BaSr3Y2O6 (C2)

This crystal was built from Ba2LaO3 (C2/c) by replacing 75% of the Ba by Sr in an ordered pattern, then replacing La by Y.

VASP relaxed the cell in PBEsol, with PBE PAW potentials (O, Sr_sv, Y_sv, Ba_sv_GW), a 520 eV cutoff, Gaussian smearing of 0.1 eV.

Computing times, on virtual CPUs of a shared Intel Xeon server
Method | k-points | One run
PBEsol (VASP) | 6×6×6 | 2.1 min on 6 CPUs
r2SCAN (VASP) | 6×6×6 | 5.4 min on 4 CPUs
HSE06 (VASP) | 3×3×3 | 17 min on 16 CPUs
One run is the wall time to compute the 12-atom cell from scratch, at fixed geometry with those k-points, plus any analysis of its bands, orbitals and charges, which differs between methods.

The density of states is a broadened average over interpolated bands, and can be 20% or more from the value at the Fermi level itself.

The crystal is monoclinic (C2). Its primitive cell in POSCAR format:
BaSr3Y2O6
1.0
1.0871 5.0352 -3.3491
1.0857 -5.032 -3.3449
-4.6132 2.5176 -3.3484
O Sr Ba Y
6 3 1 2
Direct
0.2504 0.255 0.0129
0.7367 0.745 0.0129
0.4058 0.7447 0.7106
0.8836 0.2553 0.7106
0.1011 0.742 0.2778
0.621 0.258 0.2778
0.6666 0.5 0.6667
0.832 0 0.3359
0.3309 0.5 0.3383
0.1708 0 0.6584
0.4999 0 0.0001
0.001 0.5 0.998

Property | PBEsol
Formation energy (eV/atom) | −2.836
Volume per atom (Å³) | 16.01
Density of states within 0.4 eV of E_F (states/eV per atom) | 0.23

It has no band gap in PBEsol, and the states at the Fermi level are mainly Y d and Sr d. The machine-learned potential SevenNet-l3i5 has no result, as it relaxes the crystal to another structure.